Relaxed structures: CaCu2O3

In CaCu2O3, one Ca atom in 8 was replaced by Sc or Bi. All runs used one cell of 48 atoms, in which the atoms and the lattice relaxed.

Sc substituting for Ca in CaCu2O3 (Pmmn), 1 in 8, relaxed in r2SCAN:
{"group": "Amm2", "cell": {"a": 9.852, "b": 8.301, "c": 14.11}, "sites": [["Ca", "2a", 0, 0, 0.2741], ["Ca", "2a", 0, 0, 0.5284], ["Ca", "2a", 0, 0, 0.7792], ["Ca", "4e", 0.5, 0.2463, 0.2217], ["Ca", "4e", 0.5, 0.2466, 0.971], ["Cu", "4c", 0.3281, 0, 0.089], ["Cu", "4c", 0.3327, 0, 0.3461], ["Cu", "4c", 0.3332, 0, 0.8449], ["Cu", "4c", 0.3374, 0, 0.593], ["Cu", "8f", 0.1622, 0.2484, 0.6534], ["Cu", "8f", 0.1637, 0.2489, 0.4114], ["O", "2b", 0.5, 0, 0.0367], ["O", "2b", 0.5, 0, 0.2863], ["O", "2b", 0.5, 0, 0.5274], ["O", "2b", 0.5, 0, 0.782], ["O", "4c", 0.1478, 0, 0.131], ["O", "4c", 0.159, 0, 0.907], ["O", "4c", 0.1599, 0, 0.4003], ["O", "4c", 0.1664, 0, 0.6519], ["O", "4d", 0, 0.2388, 0.98], ["O", "4d", 0, 0.248, 0.7197], ["O", "8f", 0.3316, 0.2368, 0.8501], ["O", "8f", 0.3339, 0.2345, 0.5983], ["Sc", "2a", 0, 0, 0.0219]]}

Sc substituting for Ca in CaCu2O3 (Pmmn), 1 in 8, relaxed in PBEsol:
{"group": "Amm2", "cell": {"a": 9.783, "b": 8.268, "c": 14.131}, "sites": [["Ca", "2a", 0, 0, 0.2745], ["Ca", "2a", 0, 0, 0.5284], ["Ca", "2a", 0, 0, 0.7794], ["Ca", "4e", 0.5, 0.2467, 0.9709], ["Ca", "4e", 0.5, 0.2468, 0.2217], ["Cu", "4c", 0.3284, 0, 0.0888], ["Cu", "4c", 0.3331, 0, 0.3458], ["Cu", "4c", 0.3336, 0, 0.8453], ["Cu", "4c", 0.3377, 0, 0.5928], ["Cu", "8f", 0.1619, 0.249, 0.6533], ["Cu", "8f", 0.1636, 0.2487, 0.4117], ["O", "2b", 0.5, 0, 0.0359], ["O", "2b", 0.5, 0, 0.2851], ["O", "2b", 0.5, 0, 0.5266], ["O", "2b", 0.5, 0, 0.7817], ["O", "4c", 0.1476, 0, 0.1312], ["O", "4c", 0.1589, 0, 0.907], ["O", "4c", 0.1596, 0, 0.3999], ["O", "4c", 0.1661, 0, 0.6517], ["O", "4d", 0, 0.2388, 0.9802], ["O", "4d", 0, 0.2481, 0.7199], ["O", "8f", 0.332, 0.2379, 0.8504], ["O", "8f", 0.3344, 0.2358, 0.5985], ["Sc", "2a", 0, 0, 0.0222]]}

Sc substituting for Ca in CaCu2O3 (Pmmn), 1 in 8, relaxed in HSE06 (doubtful: the cells may differ in a second way, such as a distortion that only some of them made, so their differences needn't come from the stated change):
{"group": "Amm2", "cell": {"a": 9.72, "b": 8.598, "c": 14.173}, "sites": [["Ca", "2a", 0, 0, 0.2672], ["Ca", "2a", 0, 0, 0.5198], ["Ca", "2a", 0, 0, 0.7741], ["Ca", "4e", 0.5, 0.2425, 0.2282], ["Ca", "4e", 0.5, 0.2474, 0.9771], ["Cu", "4c", 0.3267, 0, 0.0865], ["Cu", "4c", 0.3313, 0, 0.3464], ["Cu", "4c", 0.3363, 0, 0.8484], ["Cu", "4c", 0.3386, 0, 0.597], ["Cu", "8f", 0.1625, 0.2462, 0.6519], ["Cu", "8f", 0.1644, 0.2496, 0.4095], ["O", "2b", 0.5, 0, 0.0327], ["O", "2b", 0.5, 0, 0.2877], ["O", "2b", 0.5, 0, 0.5313], ["O", "2b", 0.5, 0, 0.7823], ["O", "4c", 0.1463, 0, 0.1271], ["O", "4c", 0.1584, 0, 0.3974], ["O", "4c", 0.1592, 0, 0.9032], ["O", "4c", 0.1647, 0, 0.6495], ["O", "4d", 0, 0.2374, 0.9796], ["O", "4d", 0, 0.2482, 0.7199], ["O", "8f", 0.335, 0.2143, 0.8531], ["O", "8f", 0.3368, 0.2134, 0.6021], ["Sc", "2a", 0, 0, 0.0183]]}

Bi substituting for Ca in CaCu2O3 (Pmmn), 1 in 8, relaxed in r2SCAN:
{"group": "Amm2", "cell": {"a": 10.004, "b": 8.324, "c": 14.278}, "sites": [["Bi", "2a", 0, 0, 0.9782], ["Ca", "2a", 0, 0, 0.2274], ["Ca", "2a", 0, 0, 0.474], ["Ca", "2a", 0, 0, 0.7247], ["Ca", "4e", 0.5, 0.2453, 0.525], ["Ca", "4e", 0.5, 0.2494, 0.2752], ["Cu", "4c", 0.3344, 0, 0.403], ["Cu", "4c", 0.3355, 0, 0.6565], ["Cu", "4c", 0.3376, 0, 0.1519], ["Cu", "4c", 0.3406, 0, 0.9037], ["Cu", "8f", 0.1667, 0.2484, 0.344], ["Cu", "8f", 0.1672, 0.2444, 0.5977], ["O", "2b", 0.5, 0, 0.2142], ["O", "2b", 0.5, 0, 0.46], ["O", "2b", 0.5, 0, 0.7159], ["O", "2b", 0.5, 0, 0.9698], ["O", "4c", 0.1603, 0, 0.1001], ["O", "4c", 0.1632, 0, 0.3533], ["O", "4c", 0.1651, 0, 0.6039], ["O", "4c", 0.1709, 0, 0.8477], ["O", "4d", 0, 0.2477, 0.5392], ["O", "4d", 0, 0.2493, 0.7859], ["O", "8f", 0.3371, 0.2336, 0.8971], ["O", "8f", 0.3377, 0.2339, 0.1475]]}

Bi substituting for Ca in CaCu2O3 (Pmmn), 1 in 8, relaxed in PBEsol:
{"group": "Amm2", "cell": {"a": 9.909, "b": 8.314, "c": 14.301}, "sites": [["Bi", "2a", 0, 0, 0.9757], ["Ca", "2a", 0, 0, 0.2265], ["Ca", "2a", 0, 0, 0.4741], ["Ca", "2a", 0, 0, 0.7243], ["Ca", "4e", 0.5, 0.245, 0.525], ["Ca", "4e", 0.5, 0.2496, 0.7753], ["Cu", "4c", 0.3345, 0, 0.403], ["Cu", "4c", 0.3354, 0, 0.6562], ["Cu", "4c", 0.3384, 0, 0.1524], ["Cu", "4c", 0.3406, 0, 0.9043], ["Cu", "8f", 0.1661, 0.2477, 0.3439], ["Cu", "8f", 0.167, 0.245, 0.5976], ["O", "2b", 0.5, 0, 0.2164], ["O", "2b", 0.5, 0, 0.4606], ["O", "2b", 0.5, 0, 0.7158], ["O", "2b", 0.5, 0, 0.9712], ["O", "4c", 0.1613, 0, 0.1006], ["O", "4c", 0.1625, 0, 0.3533], ["O", "4c", 0.1644, 0, 0.604], ["O", "4c", 0.1694, 0, 0.8485], ["O", "4d", 0, 0.2473, 0.5383], ["O", "4d", 0, 0.2495, 0.7845], ["O", "8f", 0.3372, 0.233, 0.8972], ["O", "8f", 0.3386, 0.2335, 0.1475]]}

Bi substituting for Ca in CaCu2O3 (Pmmn), 1 in 8, relaxed in HSE06 (doubtful: the cells may differ in a second way, such as a distortion that only some of them made, so their differences needn't come from the stated change):
{"group": "Amm2", "cell": {"a": 9.846, "b": 8.597, "c": 14.422}, "sites": [["Bi", "2a", 0, 0, 0.0109], ["Ca", "2a", 0, 0, 0.2707], ["Ca", "2a", 0, 0, 0.5208], ["Ca", "2a", 0, 0, 0.7646], ["Ca", "4e", 0.5, 0.2431, 0.4808], ["Ca", "4e", 0.5, 0.2493, 0.7305], ["Cu", "4c", 0.333, 0, 0.5964], ["Cu", "4c", 0.3353, 0, 0.3414], ["Cu", "4c", 0.3383, 0, 0.8514], ["Cu", "4c", 0.3418, 0, 0.0997], ["Cu", "8f", 0.1665, 0.249, 0.1543], ["Cu", "8f", 0.1681, 0.2409, 0.4015], ["O", "2b", 0.5, 0, 0.0323], ["O", "2b", 0.5, 0, 0.2797], ["O", "2b", 0.5, 0, 0.5394], ["O", "2b", 0.5, 0, 0.7886], ["O", "4c", 0.1579, 0, 0.8975], ["O", "4c", 0.1614, 0, 0.6445], ["O", "4c", 0.1643, 0, 0.3932], ["O", "4c", 0.1699, 0, 0.1503], ["O", "4d", 0, 0.2464, 0.4621], ["O", "4d", 0, 0.2491, 0.2148], ["O", "8f", 0.3389, 0.2143, 0.1055], ["O", "8f", 0.3399, 0.2155, 0.8557]]}
